Relaxed structures: Ta5Ru6Cu

Films of Ta5Ru6Cu with (001) faces were cut to different thicknesses. Each has the bulk's composition, and bare surfaces. Indices refer to the conventional cell of the ordered crystal (Immm). On the cubic axes of the simpler crystal in which Cu and Ta aren't told apart, (001) is of the type {110}. The in-plane lattice was held at the bulk's, and all atoms relaxed.

Ta5Ru6Cu (Immm), relaxed in PBEsol:
{"group": "Immm", "cell": {"a": 4.386, "b": 6.243, "c": 13.131}, "sites": [["Cu", "2d", 0, 0.5, 0], ["Ru", "4h", 0, 0.2507, 0.5], ["Ru", "8l", 0, 0.2491, 0.1691], ["Ta", "2a", 0, 0, 0], ["Ta", "4i", 0, 0, 0.3408], ["Ta", "4j", 0, 0.5, 0.3351]]}

The (001) surface of Ta5Ru6Cu (Immm), 6.6 Å film, relaxed in r2SCAN:
12
Lattice="6.2568 0 0 0 4.4116 0 0 0 17.4411" pbc="T T F"
Ta 3.128 0 6.427
Ru 1.599 2.206 6.631
Ru 4.658 2.206 6.631
Ta 0 0 6.689
Ru 1.625 0 8.721
Ru 4.631 0 8.721
Cu 0 2.206 8.721
Ta 3.128 2.206 8.721
Ta 0 0 10.752
Ru 1.599 2.206 10.81
Ru 4.658 2.206 10.81
Ta 3.128 0 11.014

The (001) surface of Ta5Ru6Cu (Immm), 6.6 Å film, relaxed in PBEsol:
12
Lattice="6.2425 0 0 0 4.386 0 0 0 17.4411" pbc="T T F"
Ta 3.121 0 6.447
Ru 1.592 2.193 6.64
Ru 4.65 2.193 6.64
Ta 0 0 6.699
Ru 1.619 0 8.721
Ru 4.624 0 8.721
Cu 0 2.193 8.721
Ta 3.121 2.193 8.721
Ta 0 0 10.742
Ru 1.592 2.193 10.801
Ru 4.65 2.193 10.801
Ta 3.121 0 10.994

The (001) surface of Ta5Ru6Cu (Immm), 13.1 Å film, relaxed in r2SCAN:
24
Lattice="6.2568 0 0 0 4.4116 0 0 0 24.0066" pbc="T T F"
Ta 3.128 0 6.356
Ta 0 0 6.616
Ru 1.599 2.206 6.626
Ru 4.657 2.206 6.626
Ta 3.128 2.206 8.618
Ru 1.608 0 8.698
Ru 4.649 0 8.698
Cu 0 2.206 8.731
Ta 0 0 10.765
Ta 3.128 0 10.894
Ru 1.583 2.206 10.959
Ru 4.674 2.206 10.959
Ru 1.545 0 13.047
Ru 4.712 0 13.047
Ta 0 2.206 13.113
Ta 3.128 2.206 13.241
Cu 3.128 0 15.276
Ru 1.521 2.206 15.308
Ru 4.736 2.206 15.308
Ta 0 0 15.388
Ru 1.529 0 17.381
Ru 4.728 0 17.381
Ta 3.128 2.206 17.391
Ta 0 2.206 17.65

The (001) surface of Ta5Ru6Cu (Immm), 13.1 Å film, relaxed in PBEsol:
24
Lattice="6.2425 0 0 0 4.386 0 0 0 24.0066" pbc="T T F"
Ta 3.121 0 6.414
Ta 0 0 6.657
Ru 1.593 2.193 6.654
Ru 4.649 2.193 6.654
Ru 1.597 0 8.707
Ru 4.645 0 8.707
Ta 3.121 2.193 8.656
Cu 0 2.193 8.751
Ta 0 0 10.776
Ta 3.121 0 10.91
Ru 1.577 2.193 10.954
Ru 4.665 2.193 10.954
Ru 1.544 0 13.053
Ru 4.698 0 13.053
Ta 0 2.193 13.097
Ta 3.121 2.193 13.23
Cu 3.121 0 15.256
Ru 1.524 2.193 15.3
Ru 4.718 2.193 15.3
Ta 0 0 15.351
Ta 3.121 2.193 17.349
Ru 1.528 0 17.352
Ru 4.714 0 17.352
Ta 0 2.193 17.593

The (001) surface of Ta5Ru6Cu (Immm), 19.7 Å film, relaxed in r2SCAN:
36
Lattice="6.2568 0 0 0 4.4116 0 0 0 30.5722" pbc="T T F"
Ta 3.128 0 6.334
Ta 0 0 6.582
Ru 1.599 2.206 6.608
Ru 4.658 2.206 6.608
Ta 3.128 2.206 8.595
Ru 1.601 0 8.676
Ru 4.655 0 8.676
Cu 0 2.206 8.707
Ta 0 0 10.75
Ta 3.128 0 10.856
Ru 1.582 2.206 10.943
Ru 4.675 2.206 10.943
Ru 1.555 0 13.055
Ru 4.702 0 13.055
Ta 0 2.206 13.08
Ta 3.128 2.206 13.194
Ta 0 0 15.286
Cu 3.128 0 15.286
Ru 1.546 2.206 15.286
Ru 4.711 2.206 15.286
Ta 3.128 2.206 17.378
Ru 1.555 0 17.517
Ru 4.702 0 17.517
Ta 0 2.206 17.492
Ru 1.582 2.206 19.629
Ru 4.675 2.206 19.629
Ta 3.128 0 19.716
Ta 0 0 19.822
Ru 1.601 0 21.896
Ru 4.655 0 21.896
Cu 0 2.206 21.865
Ta 3.128 2.206 21.977
Ta 0 0 23.99
Ru 1.599 2.206 23.964
Ru 4.658 2.206 23.964
Ta 3.128 0 24.238

The (001) surface of Ta5Ru6Cu (Immm), 19.7 Å film, relaxed in PBEsol:
36
Lattice="6.2425 0 0 0 4.386 0 0 0 30.5722" pbc="T T F"
Ta 3.121 0 6.403
Ta 0 0 6.641
Ru 1.591 2.193 6.657
Ru 4.651 2.193 6.657
Ta 3.121 2.193 8.646
Ru 1.592 0 8.707
Ru 4.65 0 8.707
Cu 0 2.193 8.754
Ta 0 0 10.781
Ta 3.121 0 10.887
Ru 1.579 2.193 10.961
Ru 4.663 2.193 10.961
Ru 1.553 0 13.07
Ru 4.689 0 13.07
Ta 0 2.193 13.093
Ta 3.121 2.193 13.21
Ta 0 0 15.286
Cu 3.121 0 15.286
Ru 1.543 2.193 15.286
Ru 4.699 2.193 15.286
Ta 3.121 2.193 17.363
Ru 1.553 0 17.502
Ru 4.689 0 17.502
Ta 0 2.193 17.479
Ru 1.579 2.193 19.611
Ru 4.663 2.193 19.611
Ta 3.121 0 19.686
Ta 0 0 19.792
Cu 0 2.193 21.818
Ru 1.592 0 21.865
Ru 4.65 0 21.865
Ta 3.121 2.193 21.926
Ta 0 0 23.931
Ru 1.591 2.193 23.915
Ru 4.651 2.193 23.915
Ta 3.121 0 24.169
